Crystal record: TiIrPt (P63/mmc)

The starting structure is a calculated one from the Alexandria database (agm005647942).

r2SCAN: meta-GGA DFT (our DFT code), gave the structure
PBEsol: plane-wave DFT (our DFT code), relaxed for itself

Computing times, on virtual CPUs of a shared AMD EPYC server
Method | k-points | One run
r2SCAN (our DFT code) | 9×9×7 | 32 s on 1 CPU
PBEsol (our DFT code) | 9×9×7 | 15 s on 1 CPU
OFR2 (VASP) | 9×9×7 | not given
r2SCAN+rVV10 (VASP) | 9×9×7 | not given
HSE06 (our DFT code) | 7×7×6 | 24 s on 4 CPUs
RPA@r2SCAN (VASP) | n/a | not given
PBEsol+DMFT (w2dynamics) | 14×14×10 | not given
One run is the wall time to compute the 6-atom cell from scratch, at fixed geometry with those k-points, plus any analysis of its bands, orbitals and charges, which differs between methods. The RPA's time for a cell covers about twenty starts of its program, on the primitive cell and several k-meshes, which count as one run. DMFT's k-points and times are for primitive cells, which can have fewer atoms, and one run covers its bands and all the iterations of its loop.

The plasma energy is the unscreened one, from the bands' slopes on the Fermi surface, which was sampled on a fine grid of its own, and not on the k-mesh. It is not the plasmon's energy, which is shifted by transitions between bands. Among metals that have been measured, Drude fits to optical data mostly come within 10% of such values for simple and noble metals. They are up to about 40% lower for transition metals and their compounds, and lower still for strongly correlated ones. The mean over directions is a root mean square. Spin-orbit coupling can matter with Ir and Pt: in tests on metals with 5d elements, it lowered the plasma energy by 5% typically and 17% at most. The resistivity is only the part that phonons cause in a perfect, ordered crystal, by the Boltzmann equation with harmonic phonons and no thermal expansion. In tests, half of 74 compounds measured 1.1 to 2 times r2SCAN's value, or 1.2 to 2.1 times PBEsol's, in part from their defects. A quarter measured more, carbides often several times as much, and a few about a third less than was computed. Spin-orbit coupling is left out, and can matter with Ir or Pt: in tests with Ta, W, Re, Ir and Pt, leaving it out put the resistivity 4 to 36% low. The mean over directions is the inverse of the mean conductivity, and is near a polycrystal's value.

The crystal is hexagonal (P63/mmc). Its primitive cell in JSON:
{"lattice_angstrom": [[4.3617, 0.0, 0.0], [-2.1809, 3.7773, 0.0], [0.0, 0.0, 5.4375]], "species": ["Ti", "Ti", "Ir", "Ir", "Pt", "Pt"], "fractional": [[0.3333, 0.6667, 0.25], [0.6667, 0.3333, 0.75], [0.0, 0.0, 0.0], [0.0, 0.0, 0.5], [0.3333, 0.6667, 0.75], [0.6667, 0.3333, 0.25]]}

Property | r2SCAN | PBEsol
Formation energy (eV/atom) | −0.836 | −0.773
Volume per atom (Å³) | 14.93 | 14.69
Resistivity from phonons at 300 K (mean over directions), in μΩ cm | 40.3 | 37.1
Drude plasma energy (mean over directions), in eV | 4.03 | 4.04

It has no band gap in r2SCAN, and the states at the Fermi level are mainly Ir d and Ti d. It has none in HSE06 either. Dynamical mean-field theory (PBEsol+DMFT in w2dynamics; U = 3.7 eV and J = 0.57 eV on Ti d) describes the paramagnet at 600 K. Such results depend on U and J. The paramagnet is a Fermi liquid. It has a mass enhancement of 1.0 and no large unscreened d moment.

At 0 K, r2SCAN finds no imaginary vibration in a supercell of 192 atoms. The RPA's numerical error is about 5 meV per atom in a crystal with a clear gap and 15 in one without, or at times three times that, so it doesn't resolve smaller differences. In RPA@r2SCAN (VASP), at the r2SCAN geometry, this crystal's formation energy from the elements is −0.804 eV/atom.